Computed properties of AuCu2Sn (Pmmn)

This crystal was built from AgCu2Sn (Pmmn; itself made from Cu3Sn by substitution) by replacing Ag by Au.

How was it computed?
The geometry is from PBEsol (VASP, 500 eV cutoff) under symmetry constraints. Values from the machine-learned potential PET-OMat-S follow a separate relaxation.

Computing times, on virtual CPUs of a shared server
Method | k-points | Work | Runs | Total CPU time
PBEsol (VASP) | 9×7×9 | 6 cells of 8 atoms, relaxed | 46 | 5.9 h
PET-OMat-S | n/a | 6 cells of 8 atoms, relaxed, some with phonons and elastic constants | 147 | 0.8 min
This crystal was computed as one of a series. A total includes any relaxation, mostly from another method's geometry, and further runs for band edges, spin states, other properties or references, whose cells and meshes can differ.

The density of states is a broadened average over interpolated bands, and can be 20% or more from the value at the Fermi level itself.

Where are the atoms?
The crystal is orthorhombic (Pmmn). Its primitive cell in extended XYZ format, in Å:
8
Lattice="4.3855 0 0 0 5.7927 0 0 0 4.853" pbc="T T T"
Cu 0 4.345 0.76
Cu 2.193 4.344 4.093
Cu 0 1.447 0.76
Cu 2.193 1.449 4.093
Au 2.193 0 1.514
Au 0 2.896 3.339
Sn 2.193 2.896 1.566
Sn 0 0 3.287

What does the calculation predict?
Method | Formation energy (eV/atom) | Volume per atom (Å³) | Density of states at E_F (states/eV per atom)
PBEsol | −0.059 | 15.41 | 0.26
PET-OMat-S | −0.039 | 16.24 | n/a

It has no band gap in PBEsol.

What is known of its stability?
At 0 K, PET-OMat-S finds it unstable against strain.